Relaxed structures: ZrPtSe2Te2

In ZrPtSe2Te2, every Pt atom was replaced by Ti or Sn. Each began in the structure of ZrPtSe2Te2, and the atoms and the lattice relaxed within its symmetry.

ZrPtSe2Te2 (P-3m1), relaxed in r2SCAN+D3(BJ) (VASP):
{"group": "P-3m1", "cell": {"a": 3.888, "c": 12.012}, "sites": [["Pt", "1a", 0, 0, 0], ["Se", "2d", "1/3", "2/3", 0.6274], ["Te", "2d", "1/3", "2/3", 0.1195], ["Zr", "1b", 0, 0, 0.5]]}

ZrPtSe2Te2 (P-3m1), relaxed in rev-vdW-DF2 (VASP):
{"group": "P-3m1", "cell": {"a": 3.895, "c": 11.78}, "sites": [["Pt", "1a", 0, 0, 0], ["Se", "2d", "1/3", "2/3", 0.6319], ["Te", "2d", "1/3", "2/3", 0.1234], ["Zr", "1b", 0, 0, 0.5]]}

ZrTiSe2Te2 (P-3m1), relaxed in r2SCAN+D3(BJ) (VASP):
{"group": "P-3m1", "cell": {"a": 3.769, "c": 12.846}, "sites": [["Se", "2d", "1/3", "2/3", 0.6229], ["Te", "2d", "1/3", "2/3", 0.1328], ["Ti", "1a", 0, 0, 0], ["Zr", "1b", 0, 0, 0.5]]}

ZrTiSe2Te2 (P-3m1), relaxed in rev-vdW-DF2 (VASP):
{"group": "P-3m1", "cell": {"a": 3.745, "c": 12.715}, "sites": [["Se", "2d", "1/3", "2/3", 0.6267], ["Te", "2d", "1/3", "2/3", 0.1361], ["Ti", "1a", 0, 0, 0], ["Zr", "1b", 0, 0, 0.5]]}

ZrSnSe2Te2 (P-3m1), relaxed in r2SCAN+D3(BJ) (VASP):
{"group": "P-3m1", "cell": {"a": 3.934, "c": 13.067}, "sites": [["Se", "2d", "1/3", "2/3", 0.6151], ["Sn", "1a", 0, 0, 0], ["Te", "2d", "1/3", "2/3", 0.1387], ["Zr", "1b", 0, 0, 0.5]]}

ZrSnSe2Te2 (P-3m1), relaxed in rev-vdW-DF2 (VASP):
{"group": "P-3m1", "cell": {"a": 3.918, "c": 13.036}, "sites": [["Se", "2d", "1/3", "2/3", 0.6175], ["Sn", "1a", 0, 0, 0], ["Te", "2d", "1/3", "2/3", 0.1432], ["Zr", "1b", 0, 0, 0.5]]}

ZrSnSe2Te2 (P-3m1), held on the lattice of ZrPtSe2Te2, relaxed in r2SCAN+D3(BJ) (VASP):
{"group": "P-3m1", "cell": {"a": 3.888, "c": 12.013}, "sites": [["Se", "2d", "1/3", "2/3", 0.6245], ["Sn", "1a", 0, 0, 0], ["Te", "2d", "1/3", "2/3", 0.1486], ["Zr", "1b", 0, 0, 0.5]]}

ZrSnSe2Te2 (P-3m1), held on the lattice of ZrPtSe2Te2, relaxed in rev-vdW-DF2 (VASP):
{"group": "P-3m1", "cell": {"a": 3.895, "c": 11.779}, "sites": [["Se", "2d", "1/3", "2/3", 0.6279], ["Sn", "1a", 0, 0, 0], ["Te", "2d", "1/3", "2/3", 0.1538], ["Zr", "1b", 0, 0, 0.5]]}
